Crystal record: TlIn3H4O4 (P1)

TlIn3H4O4 was modelled from InHS (P-1) by replacing 25% of the In by Tl in an ordered pattern, then replacing S by O.

Our DFT code relaxed the cell in r2SCAN+D3(BJ), with our DFT code's soft PAW datasets, plane waves to 500 eV, Gaussian smearing of 0.02 eV. A copy was also relaxed with the hybrid HSE06+D3(BJ) (our DFT code).

Computing times, on virtual CPUs of a shared AMD EPYC server
Method | k-points | One run
r2SCAN+D3(BJ) (our DFT code) | 8×5×3 | 2.1 min on 1 CPU
HISS (our DFT code) | 5×3×2 | 77 s on 1 CPU
HSE06+D3(BJ) (our DFT code) | 5×3×2 | 80 s on 1 CPU
One run is the wall time to compute the 12-atom cell from scratch, at fixed geometry with those k-points, plus any analysis of its bands, orbitals and charges, which differs between methods. Semilocal runs correct the energies, forces and stresses of HSE06+D3(BJ) (our DFT code) for a coarse k-mesh, and a single run's time leaves them out.

Spin-orbit coupling is left out of the properties listed below, though the crystal holds Tl. HSE06+D3(BJ) (our DFT code): In tests on layered crystals, this functional made a layer's own lattice about 1% too small, and put the layers about 3% too close. The HSE06+D3(BJ) k-mesh is coarse, which can put its gap about 0.05 eV off.

The crystal is triclinic (P1). Its primitive cell in extended XYZ format, in Å:
12
Lattice="1.7275 2.9854 0.0355 -5.1533 2.9643 -0.0474 -3.0989 0.137 8.8841" pbc="T T T"
H -4.519 3.251 8.763
H -7.995 3.327 8.715
H -2.108 2.847 0.017
H 1.472 2.724 0.152
O -3.247 4.011 6.646
O -6.748 4.034 6.541
O -3.197 2.052 2.199
O 0.206 2.084 2.253
Tl -4.965 3.055 3.235
In -1.507 3.059 2.893
In -1.544 3.042 5.744
In -4.995 3.035 6.076

At 0 K, r2SCAN+D3(BJ) finds no imaginary vibration at the zone centre, though rVV10 in our DFT code finds almost no stiffness against one strain.

Property | Method and value
Band gap (eV) | r2SCAN+D3(BJ) gives 0.49, HSE06+D3(BJ) gives 0.92
Formation energy (eV/atom) | r2SCAN+D3(BJ) gives −0.734, HSE06+D3(BJ) gives −0.612
Volume per atom (Å³) | r2SCAN+D3(BJ) gives 15.24, HSE06+D3(BJ) gives 14.87
Bulk modulus (GPa) | HSE06+D3(BJ) gives 31

In r2SCAN+D3(BJ) the gap is indirect; the valence edge is mainly O p, In p and In s. The hybrid HISS in our DFT code disagrees on the band gap, giving 1.30 eV. rVV10 in our DFT code disagrees on the band gap, giving 0.14 eV. TASK in the program GPAW has no result, as it didn't converge within the allowed steps. mBJ in the program VASP has no result, as it failed a test of convergence.